Relaxed structures: Mg2AgInS4

In Mg2AgInS4, every Ag atom was replaced by Li or K. Each began in the structure of Mg2AgInS4, and the atoms and the lattice relaxed within its symmetry.

Mg2AgInS4 (I-42m), relaxed in r2SCAN+D4:
{"group": "I-42m", "cell": {"a": 5.778, "c": 11.186}, "sites": [["Ag", "2a", 0, 0, 0], ["In", "2b", 0, 0, 0.5], ["Mg", "4d", 0, 0.5, 0.25], ["S", "8i", 0.2432, 0.2432, 0.6302]]}

Mg2LiInS4 (I-42m), relaxed in PBEsol:
{"group": "I-42m", "cell": {"a": 5.671, "c": 11.201}, "sites": [["In", "2b", 0, 0, 0.5], ["Li", "2a", 0, 0, 0], ["Mg", "4d", 0, 0.5, 0.25], ["S", "8i", 0.2469, 0.2469, 0.1251]]}

Mg2LiInS4 (I-42m), relaxed in r2SCAN+D4:
{"group": "I-42m", "cell": {"a": 5.668, "c": 11.217}, "sites": [["In", "2b", 0, 0, 0.5], ["Li", "2a", 0, 0, 0], ["Mg", "4d", 0, 0.5, 0.25], ["S", "8i", 0.2472, 0.2472, 0.1257]]}

Mg2KInS4 (I-42m), relaxed in PBEsol:
{"group": "I-42m", "cell": {"a": 6.546, "c": 9.176}, "sites": [["In", "2b", 0, 0, 0.5], ["K", "2a", 0, 0, 0], ["Mg", "4d", 0, 0.5, 0.25], ["S", "8i", 0.215, 0.215, 0.6555]]}

Mg2KInS4 (I-42m), relaxed in r2SCAN+D4:
{"group": "I-42m", "cell": {"a": 6.557, "c": 9.175}, "sites": [["In", "2b", 0, 0, 0.5], ["K", "2a", 0, 0, 0], ["Mg", "4d", 0, 0.5, 0.25], ["S", "8i", 0.2146, 0.2146, 0.6558]]}

Mg2KInS4 (I-42m), held on the lattice of Mg2AgInS4, relaxed in r2SCAN:
{"group": "I-42m", "cell": {"a": 5.799, "c": 11.236}, "sites": [["In", "2b", 0, 0, 0.5], ["K", "2a", 0, 0, 0], ["Mg", "4d", 0, 0.5, 0.25], ["S", "8i", 0.2196, 0.2196, 0.6435]]}

Mg2KInS4 (I-42m), held on the lattice of Mg2AgInS4, relaxed in PBEsol:
{"group": "I-42m", "cell": {"a": 5.76, "c": 11.17}, "sites": [["In", "2b", 0, 0, 0.5], ["K", "2a", 0, 0, 0], ["Mg", "4d", 0, 0.5, 0.25], ["S", "8i", 0.2207, 0.2207, 0.6431]]}

Mg2KInS4 (I-42m), held on the lattice of Mg2AgInS4, relaxed in r2SCAN+D4:
{"group": "I-42m", "cell": {"a": 5.778, "c": 11.186}, "sites": [["In", "2b", 0, 0, 0.5], ["K", "2a", 0, 0, 0], ["Mg", "4d", 0, 0.5, 0.25], ["S", "8i", 0.22, 0.22, 0.6435]]}
